Relaxed structures: RhCo

Biaxial strain was applied to RhCo in the (10-10) plane. Positive strain is tensile. The atoms and the rest of the lattice relaxed, so that the only stress is the imposed one.

RhCo (P-6m2), -2.4% biaxial strain in the (10-10) plane, spin-polarized, relaxed in PBEsol:
{"group": "Amm2", "cell": {"a": 4.038, "b": 2.557, "c": 4.62}, "sites": [["Co", "2b", 0.5, 0, 0.3302], ["Rh", "2a", 0, 0, 0.0031]]}

RhCo (P-6m2), -1.2% biaxial strain in the (10-10) plane, spin-polarized, relaxed in PBEsol:
{"group": "Amm2", "cell": {"a": 4.088, "b": 2.588, "c": 4.577}, "sites": [["Co", "2b", 0.5, 0, 0.3318], ["Rh", "2a", 0, 0, 0.0016]]}

RhCo (P-6m2), +1.2% biaxial strain in the (10-10) plane, spin-polarized, relaxed in PBEsol:
{"group": "Amm2", "cell": {"a": 4.187, "b": 2.651, "c": 4.5}, "sites": [["Co", "2b", 0.5, 0, 0.6654], ["Rh", "2a", 0, 0, 0.0013]]}

RhCo (P-6m2), +2.4% biaxial strain in the (10-10) plane, spin-polarized, relaxed in PBEsol:
{"group": "Amm2", "cell": {"a": 4.237, "b": 2.683, "c": 4.465}, "sites": [["Co", "2b", 0.5, 0, 0.6641], ["Rh", "2a", 0, 0, 0.0025]]}

RhCo (P-6m2), +2.4% biaxial strain in the (10-10) plane, other dimensions held, spin-polarized, relaxed in PBEsol:
{"group": "Amm2", "cell": {"a": 4.237, "b": 2.683, "c": 4.537}, "sites": [["Co", "2b", 0.5, 0, 0.6653], ["Rh", "2a", 0, 0, 0.0014]]}
